Relaxed structures: Nb8RuAl3C4

The amount of Ta in Nb8RuAl3C4 was varied, by putting it in place of one Nb atom (site 3 of 4) in cells of 32 and 16 atoms. In each cell the atoms and the lattice relaxed.

Nb8RuAl3C4 (Imm2), relaxed in PBEsol:
{"group": "Imm2", "cell": {"a": 3.1, "b": 27.402, "c": 5.338}, "sites": [["Al", "2b", 0, 0.5, 0.7002], ["Al", "4d", 0, 0.2498, 0.3311], ["C", "4d", 0, 0.1231, 0.9988], ["C", "4d", 0, 0.3762, 0], ["Nb", "4d", 0, 0.0806, 0.3342], ["Nb", "4d", 0, 0.1681, 0.6672], ["Nb", "4d", 0, 0.3311, 0.6649], ["Nb", "4d", 0, 0.4229, 0.3302], ["Ru", "2a", 0, 0, 0.6467]]}

Nb8RuAl3C4 (Imm2), relaxed in HSE06:
{"group": "Imm2", "cell": {"a": 3.11, "b": 27.467, "c": 5.333}, "sites": [["Al", "2b", 0, 0.5, 0.2851], ["Al", "4d", 0, 0.2498, 0.6708], ["C", "4d", 0, 0.1231, 0.0023], ["C", "4d", 0, 0.3763, 0.0007], ["Nb", "4d", 0, 0.0812, 0.6675], ["Nb", "4d", 0, 0.168, 0.3338], ["Nb", "4d", 0, 0.331, 0.3364], ["Nb", "4d", 0, 0.4231, 0.6711], ["Ru", "2a", 0, 0, 0.3498]]}

Nb8RuAl3C4 (Imm2), relaxed in HISS:
{"group": "Imm2", "cell": {"a": 3.102, "b": 27.484, "c": 5.305}, "sites": [["Al", "2b", 0, 0.5, 0.7199], ["Al", "4d", 0, 0.2498, 0.3281], ["C", "4d", 0, 0.1232, 0.9973], ["C", "4d", 0, 0.3762, 0.999], ["Nb", "4d", 0, 0.0813, 0.332], ["Nb", "4d", 0, 0.1681, 0.6657], ["Nb", "4d", 0, 0.3309, 0.6632], ["Nb", "4d", 0, 0.423, 0.3293], ["Ru", "2a", 0, 0, 0.651]]}

Ta substituting for Nb (site 3 of 4) in Nb8RuAl3C4 (Imm2), 6.25% Ta, relaxed in r2SCAN:
32
Lattice="3.1192 -0.0019 -5.3557 3.1192 0.0018 5.3557 -1.5594 -13.8031 -2.6827" pbc="T T T"
Nb 1.557 -11.581 -6.245
Nb 1.558 -9.151 -4.466
Nb 1.56 -4.677 -4.478
Nb 0 -11.684 -3.588
Nb 3.119 -11.66 -3.587
Al 3.119 -6.898 -3.59
Nb 3.119 -2.23 -3.572
C 1.551 -10.396 -2.682
C 1.56 -3.42 -2.682
Ru 3.121 -0.001 -1.884
Ta 0 -9.143 -1.799
Nb 3.119 -9.125 -1.796
Nb 3.119 -4.653 -1.789
Nb 0 -4.648 -1.789
Nb 1.562 -11.579 -0.889
Al 1.551 -6.907 -0.916
Al 4.687 -6.907 -0.916
Nb 1.56 -2.126 -0.912
Nb 4.679 -2.128 -0.914
C 0 -10.377 -0.012
C 3.119 -10.384 -0.001
C 0 -3.402 -0.011
C 3.119 -3.403 -0.012
Nb 1.561 -9.149 0.89
Nb 1.56 -4.675 0.878
Al 1.56 -0.001 1.103
Al 4.678 0 1.08
Al 3.119 -6.899 1.775
Nb 3.12 -2.228 1.783
C 1.568 -10.394 2.674
C 1.559 -3.419 2.673
Ru 3.121 0.001 3.471

Ta substituting for Nb (site 3 of 4) in Nb8RuAl3C4 (Imm2), 6.25% Ta, relaxed in PBEsol:
32
Lattice="3.0999 -0.0015 -5.3321 3.1 0.0015 5.3321 -1.55 -13.7033 -2.67" pbc="T T T"
Nb 1.548 -11.502 -6.214
Nb 1.55 -4.632 -4.455
Nb 1.549 -9.093 -4.444
Nb 0 -11.593 -3.571
Nb 3.1 -11.573 -3.57
Al 3.1 -6.848 -3.569
Nb 3.099 -2.208 -3.552
C 1.543 -10.325 -2.668
C 1.55 -3.394 -2.668
Ru 3.099 -0.001 -1.878
Ta 0 -9.083 -1.788
Nb 3.1 -9.07 -1.786
Nb 0 -4.607 -1.778
Nb 3.1 -4.61 -1.778
Nb 1.552 -11.5 -0.882
Al 1.545 -6.855 -0.906
Al 4.655 -6.855 -0.905
Nb 1.55 -2.115 -0.906
Nb 4.65 -2.117 -0.908
C 0 -10.306 -0.009
C 3.1 -10.311 0
C 0 -3.375 -0.008
C 3.1 -3.376 -0.009
Nb 1.551 -9.092 0.889
Nb 1.55 -4.63 0.877
Al 4.65 0 1.045
Al 1.55 -0.001 1.064
Al 3.1 -6.847 1.769
Nb 3.101 -2.207 1.78
C 1.557 -10.323 2.664
C 1.55 -3.392 2.663
Ru 3.098 0 3.454

Ta substituting for Nb (site 3 of 4) in Nb8RuAl3C4 (Imm2), 6.25% Ta, relaxed in HSE06:
32
Lattice="3.1104 -0.0024 -5.3283 3.1104 0.0019 5.3283 -1.554 -13.7324 -2.6697" pbc="T T T"
Nb 1.553 -11.511 -6.219
Nb 1.556 -4.645 -4.46
Nb 1.554 -9.116 -4.446
Nb 0 -11.625 -3.577
Nb 3.11 -11.605 -3.575
Al 3.111 -6.863 -3.577
Nb 3.111 -2.231 -3.56
C 1.549 -10.349 -2.673
C 1.556 -3.4 -2.671
Ru 3.112 -0.001 -1.857
Ta 0 -9.098 -1.795
Nb 3.111 -9.087 -1.792
Nb 0.001 -4.615 -1.783
Nb 3.111 -4.617 -1.784
Nb 1.558 -11.509 -0.891
Al 1.552 -6.869 -0.915
Al 4.67 -6.869 -0.915
Nb 1.556 -2.114 -0.914
Nb 4.667 -2.116 -0.916
C 0 -10.33 -0.013
C 3.111 -10.334 -0.005
C 0.001 -3.381 -0.016
C 3.111 -3.382 -0.016
Nb 1.557 -9.114 0.882
Nb 1.556 -4.643 0.869
Al 1.555 -0.002 1.144
Al 4.665 -0.001 1.124
Al 3.111 -6.86 1.755
Nb 3.112 -2.229 1.767
C 1.562 -10.347 2.655
C 1.556 -3.398 2.656
Ru 3.111 0.001 3.469

Ta substituting for Nb (site 3 of 4) in Nb8RuAl3C4 (Imm2), 6.25% Ta, relaxed in HISS:
32
Lattice="3.0994 -0.0028 -5.3032 3.0997 0.0015 5.3034 -1.547 -13.7397 -2.6571" pbc="T T T"
Nb 1.547 -11.513 -6.191
Nb 1.549 -9.119 -4.428
Nb 1.551 -4.651 -4.441
Nb 0 -11.629 -3.557
Nb 3.099 -11.609 -3.555
Al 3.101 -6.868 -3.564
Nb 3.101 -2.237 -3.545
C 1.544 -10.353 -2.662
C 1.552 -3.402 -2.66
Ru 3.103 -0.001 -1.853
Ta 0.001 -9.101 -1.788
Nb 3.1 -9.089 -1.786
Nb 0.002 -4.62 -1.777
Nb 3.101 -4.622 -1.777
Nb 1.553 -11.51 -0.888
Al 1.547 -6.873 -0.915
Al 4.654 -6.873 -0.915
Nb 1.552 -2.118 -0.907
Nb 4.652 -2.12 -0.909
C 0 -10.335 -0.014
C 3.1 -10.34 -0.006
C 0.002 -3.385 -0.017
C 3.102 -3.386 -0.018
Nb 1.552 -9.117 0.876
Nb 1.551 -4.648 0.863
Al 4.648 -0.002 1.146
Al 1.549 -0.002 1.164
Al 3.101 -6.866 1.742
Nb 3.103 -2.235 1.758
C 1.557 -10.351 2.641
C 1.552 -3.4 2.643
Ru 3.103 0.001 3.445

Ta substituting for Nb (site 3 of 4) in Nb8RuAl3C4 (Imm2), 12.5% Ta, relaxed in r2SCAN:
16
Lattice="-3.1154 0 0 0 -0.0038 -5.3572 1.5577 -13.8036 -2.6883" pbc="T T T"
Al -1.558 -6.913 -6.278
Nb -1.558 -11.585 -6.246
C 0 -10.38 -5.371
C 0 -3.408 -5.371
Nb -1.558 -9.147 -4.468
Nb -1.558 -4.682 -4.481
Al -1.558 -0.005 -4.267
Nb 0 -11.667 -3.59
Al 0 -6.9 -3.583
Nb 0 -2.235 -3.577
C -1.558 -10.39 -2.678
C -1.558 -3.424 -2.686
Ru 0 -0.002 -1.897
Ta 0 -9.137 -1.799
Nb 0 -4.653 -1.79
Nb -1.558 -2.128 -0.916

Ta substituting for Nb (site 3 of 4) in Nb8RuAl3C4 (Imm2), 12.5% Ta, relaxed in PBEsol:
16
Lattice="-3.0974 0 0 0 -0.0031 -5.3332 1.5487 -13.7039 -2.6747" pbc="T T T"
Nb -1.549 -11.506 -6.215
Al -1.549 -6.86 -6.242
C 0 -10.308 -5.344
C 0 -3.38 -5.344
Nb -1.549 -4.636 -4.458
Nb -1.549 -9.09 -4.445
Al -1.549 -0.005 -4.28
Nb 0 -11.579 -3.574
Al 0 -6.848 -3.565
Nb 0 -2.212 -3.556
C -1.549 -10.321 -2.665
C -1.549 -3.397 -2.672
Ru 0 -0.002 -1.884
Ta 0 -9.078 -1.788
Nb 0 -4.611 -1.78
Nb -1.549 -2.118 -0.911

Ta substituting for Nb (site 3 of 4) in Nb8RuAl3C4 (Imm2), 12.5% Ta, relaxed in HSE06:
16
Lattice="-3.1078 0 0 0 -0.0042 -5.3299 1.5539 -13.7368 -2.6757" pbc="T T T"
Nb -1.554 -11.52 -6.22
Al -1.554 -6.876 -6.247
C 0 -10.336 -5.344
C 0 -3.388 -5.349
Nb -1.554 -4.65 -4.463
Nb -1.554 -9.115 -4.448
Al -1.554 -0.007 -4.2
Nb 0 -11.614 -3.578
Al 0 -6.864 -3.576
Nb 0 -2.234 -3.565
C -1.554 -10.348 -2.671
C -1.554 -3.404 -2.675
Ru 0 -0.002 -1.869
Ta 0 -9.096 -1.795
Nb 0 -4.62 -1.785
Nb -1.554 -2.117 -0.919

Ta substituting for Nb (site 3 of 4) in Nb8RuAl3C4 (Imm2), 12.5% Ta, relaxed in HISS:
16
Lattice="-3.0999 0 0 0 -0.0041 -5.3016 1.55 -13.7454 -2.6613" pbc="T T T"
Nb -1.55 -11.522 -6.189
Al -1.55 -6.88 -6.22
C 0 -10.342 -5.317
C 0 -3.393 -5.322
Nb -1.55 -9.118 -4.428
Nb -1.55 -4.656 -4.442
Al -1.55 -0.006 -4.15
Nb 0 -11.617 -3.556
Al 0 -6.869 -3.562
Nb 0 -2.241 -3.549
C -1.55 -10.352 -2.659
C -1.55 -3.406 -2.662
Ru 0 -0.001 -1.857
Ta 0 -9.099 -1.788
Nb 0 -4.625 -1.778
Nb -1.55 -2.122 -0.911
